Relaxed structures: RbBe2BO3F2

One point defect at a time was put into RbBe2BO3F2: Be vacancy; B vacancy; F vacancy. The perfect cell has 36 atoms. Its lattice was held, and the atoms relaxed.

RbBe2BO3F2 (R32), relaxed in r2SCAN:
{"group": "R32", "cell": {"a": 4.442, "c": 19.743}, "sites": [["B", "3b", 0, 0, 0.5], ["Be", "6c", 0, 0, 0.1952], ["F", "6c", 0, 0, 0.2725], ["O", "9e", 0, 0.6913, 0.5], ["Rb", "3a", 0, 0, 0]]}

RbBe2BO3F2 (R32), relaxed in r2SCAN+D3(BJ):
{"group": "R32", "cell": {"a": 4.436, "c": 19.375}, "sites": [["B", "3b", 0, 0, 0.5], ["Be", "6c", 0, 0, 0.1957], ["F", "6c", 0, 0, 0.2742], ["O", "9e", 0, 0.6912, 0.5], ["Rb", "3a", 0, 0, 0]]}

A neutral Be vacancy in RbBe2BO3F2 (R32), 36-atom cell, spin-polarized, relaxed in r2SCAN:
{"group": "R3", "cell": {"a": 8.884, "c": 19.743}, "sites": [["B", "3a", 0, 0, 0.4919], ["B", "9b", 0.1645, 0.8295, 0.8353], ["Be", "3a", 0, 0, 0.1972], ["Be", "9b", 0.0034, 0.5024, 0.8003], ["Be", "9b", 0.0099, 0.508, 0.1953], ["F", "3a", 0, 0, 0.2736], ["F", "3a", 0, 0, 0.7372], ["F", "9b", 0.0161, 0.509, 0.7236], ["F", "9b", 0.0343, 0.5278, 0.2716], ["O", "9b", 0.0002, 0.1545, 0.4918], ["O", "9b", 0.001, 0.6563, 0.4965], ["O", "9b", 0.0158, 0.1931, 0.8489], ["O", "9b", 0.1696, 0.4902, 0.8321], ["Rb", "3a", 0, 0, 0.9823], ["Rb", "9b", 0.1665, 0.3416, 0.3419]]}

A neutral Be vacancy in RbBe2BO3F2 (R32), 36-atom cell, spin-polarized, relaxed in r2SCAN+D3(BJ):
{"group": "R3", "cell": {"a": 8.872, "c": 19.375}, "sites": [["B", "3a", 0, 0, 0.4915], ["B", "9b", 0.1647, 0.8298, 0.8351], ["Be", "3a", 0, 0, 0.1979], ["Be", "9b", 0.0038, 0.5025, 0.7999], ["Be", "9b", 0.0096, 0.5077, 0.1954], ["F", "3a", 0, 0, 0.2757], ["F", "3a", 0, 0, 0.7395], ["F", "9b", 0.0166, 0.5093, 0.7218], ["F", "9b", 0.0338, 0.5264, 0.2731], ["O", "9b", 0.0001, 0.1546, 0.4915], ["O", "9b", 0.0008, 0.6562, 0.4964], ["O", "9b", 0.0153, 0.1924, 0.8481], ["O", "9b", 0.1696, 0.4904, 0.8323], ["Rb", "3a", 0, 0, 0.9822], ["Rb", "9b", 0.1667, 0.341, 0.3422]]}

A neutral B vacancy in RbBe2BO3F2 (R32), 36-atom cell, spin-polarized, relaxed in r2SCAN:
{"group": "R32", "cell": {"a": 8.884, "c": 19.743}, "sites": [["B", "9d", 0, 0.4969, 0], ["Be", "6c", 0, 0, 0.3072], ["Be", "18f", 0.0024, 0.5068, 0.6975], ["F", "6c", 0, 0, 0.2302], ["F", "18f", 0.0017, 0.5069, 0.7744], ["O", "9d", 0, 0.1643, 0], ["O", "9d", 0, 0.6513, 0], ["O", "18f", 0.0101, 0.1784, 0.3361], ["Rb", "3b", 0, 0, 0.5], ["Rb", "9e", 0, 0.4951, 0.5]]}

A neutral B vacancy in RbBe2BO3F2 (R32), 36-atom cell, spin-polarized, relaxed in PBE:
{"group": "R32", "cell": {"a": 8.946, "c": 20.567}, "sites": [["B", "9d", 0, 0.4978, 0], ["Be", "6c", 0, 0, 0.3075], ["Be", "18f", 0.0024, 0.5059, 0.6967], ["F", "6c", 0, 0, 0.2327], ["F", "18f", 0.0009, 0.5064, 0.7716], ["O", "9d", 0, 0.1676, 0], ["O", "9d", 0, 0.6521, 0], ["O", "18f", 0.0111, 0.1784, 0.336], ["Rb", "3b", 0, 0, 0.5], ["Rb", "9e", 0, 0.4957, 0.5]]}

A neutral B vacancy in RbBe2BO3F2 (R32), 36-atom cell, spin-polarized, relaxed in r2SCAN+D3(BJ):
{"group": "R32", "cell": {"a": 8.872, "c": 19.375}, "sites": [["B", "9d", 0, 0.4968, 0], ["Be", "6c", 0, 0, 0.3067], ["Be", "18f", 0.0025, 0.5069, 0.6979], ["F", "6c", 0, 0, 0.2285], ["F", "18f", 0.0018, 0.5067, 0.7761], ["O", "9d", 0, 0.1638, 0], ["O", "9d", 0, 0.6513, 0], ["O", "18f", 0.0099, 0.1783, 0.3361], ["Rb", "3b", 0, 0, 0.5], ["Rb", "9e", 0, 0.495, 0.5]]}

A neutral F vacancy in RbBe2BO3F2 (R32), 36-atom cell, spin-polarized, relaxed in r2SCAN:
{"group": "R3", "cell": {"a": 8.884, "c": 19.743}, "sites": [["B", "3a", 0, 0, 0.5002], ["B", "9b", 0.1662, 0.8328, 0.8334], ["Be", "3a", 0, 0, 0.1937], ["Be", "3a", 0, 0, 0.8073], ["Be", "9b", 0.0002, 0.5005, 0.1956], ["Be", "9b", 0.167, 0.3342, 0.1378], ["F", "3a", 0, 0, 0.271], ["F", "9b", 0.1666, 0.8331, 0.6061], ["F", "9b", 0.1669, 0.8308, 0.0606], ["O", "9b", 0.0003, 0.1545, 0.5002], ["O", "9b", 0.0123, 0.6783, 0.8338], ["O", "9b", 0.0128, 0.1785, 0.8342], ["O", "9b", 0.1667, 0.4874, 0.832], ["Rb", "3a", 0, 0, 0.0013], ["Rb", "9b", 0.0029, 0.5011, 0.9986]]}

A neutral F vacancy in RbBe2BO3F2 (R32), 36-atom cell, spin-polarized, relaxed in PBE:
{"group": "R3", "cell": {"a": 8.946, "c": 20.567}, "sites": [["B", "3a", 0, 0, 0.5003], ["B", "9b", 0.1661, 0.8326, 0.8333], ["Be", "3a", 0, 0, 0.193], ["Be", "3a", 0, 0, 0.8095], ["Be", "9b", 0.0005, 0.5006, 0.1949], ["Be", "9b", 0.1671, 0.3343, 0.1386], ["F", "3a", 0, 0, 0.2681], ["F", "9b", 0.1668, 0.8305, 0.0635], ["F", "9b", 0.1668, 0.3342, 0.6032], ["O", "9b", 0.0002, 0.1544, 0.5003], ["O", "9b", 0.0124, 0.6784, 0.8339], ["O", "9b", 0.0127, 0.1787, 0.8338], ["O", "9b", 0.1667, 0.4872, 0.8319], ["Rb", "3a", 0, 0, 0.0018], ["Rb", "9b", 0.0025, 0.5003, 0.9991]]}

A neutral F vacancy in RbBe2BO3F2 (R32), 36-atom cell, spin-polarized, relaxed in r2SCAN+D3(BJ):
{"group": "R3", "cell": {"a": 8.872, "c": 19.375}, "sites": [["B", "3a", 0, 0, 0.4995], ["B", "9b", 0.1662, 0.8328, 0.8335], ["Be", "3a", 0, 0, 0.1947], ["Be", "3a", 0, 0, 0.8062], ["Be", "9b", 0.0005, 0.5005, 0.1958], ["Be", "9b", 0.1667, 0.3336, 0.1373], ["F", "3a", 0, 0, 0.2733], ["F", "9b", 0.0013, 0.5004, 0.2743], ["F", "9b", 0.1659, 0.8319, 0.0587], ["O", "9b", 0.0004, 0.1547, 0.4995], ["O", "9b", 0.0122, 0.6783, 0.8338], ["O", "9b", 0.0126, 0.1784, 0.8341], ["O", "9b", 0.1667, 0.4875, 0.8325], ["Rb", "3a", 0, 0, 0.0001], ["Rb", "9b", 0.0018, 0.5007, 0.9993]]}
